Crystal record: HfTaSi (P4/mbm)

HfTaSi was modelled from Ta2Si (I4/mcm) by making a 1 + 1 superlattice of Ta and Ti (001) planes, then replacing Ti by Hf.

We optimised the atoms and lattice with plane-wave r2SCAN in our DFT code, keeping the symmetry. For comparison we relaxed it with PBEsol (our DFT code), the machine-learned potential MACE-MPA-0 and BEEF-vdW (VASP).

Computing times, on virtual CPUs of a shared AMD EPYC server
Method | k-points | One run
r2SCAN (our DFT code) | 6×5×5 | 49 s on 1 CPU
PBEsol (our DFT code) | 6×5×5 | 32 s on 1 CPU
BEEF-vdW (VASP) | 6×5×5 | not given
r2SCAN+SOC (our DFT code) | 6×5×5 | 67 s on 2 CPUs
HSE03 (our DFT code) | 6×5×5 | 44 s on 8 CPUs
MACE-MPA-0 | n/a | under 1 s on 1 CPU
One run is the wall time to compute the 12-atom cell from scratch, at fixed geometry with those k-points, plus any analysis of its bands, orbitals and charges, which differs between methods.

BEEF-vdW is a GGA with nonlocal correlation for dispersion forces, fitted with surface chemistry in mind. The density of states is a broadened average over interpolated bands, and can be 20% or more from the value at the Fermi level itself.

Property | r2SCAN | PBEsol | MACE-MPA-0 | BEEF-vdW
Formation energy (eV/atom) | −0.696 | −0.701 | −0.639 | −0.649
Volume per atom (Å³) | 17.13 | 16.84 | 17.34 | 17.31
Bulk modulus (GPa) | 182 | 183 | 176 | n/a
Density of states within 0.4 eV of E_F (states/eV per atom) | 0.47 | 0.51 | n/a | 0.52
Shear modulus (GPa) | 130 | 125 | 88 | n/a
Debye temperature from elasticity (K) | 411 | 402 | 342 | n/a

It has no band gap in r2SCAN, and the states at the Fermi level are mainly Hf d and Ta d. It has none in HSE03 either.

At 0 K, PBEsol finds no imaginary vibration at the zone centre.

data_HfTaSi
_symmetry_space_group_name_H-M 'P4/mbm'
_symmetry_Int_Tables_number 127
_cell_length_a 6.313
_cell_length_b 6.313
_cell_length_c 5.157
_cell_angle_alpha 90
_cell_angle_beta 90
_cell_angle_gamma 90
loop_
_atom_site_label
_atom_site_fract_x
_atom_site_fract_y
_atom_site_fract_z
Si1 0 0 0.2611
Hf1 0.3403 0.1597 0
Ta1 0.1589 0.3411 0.5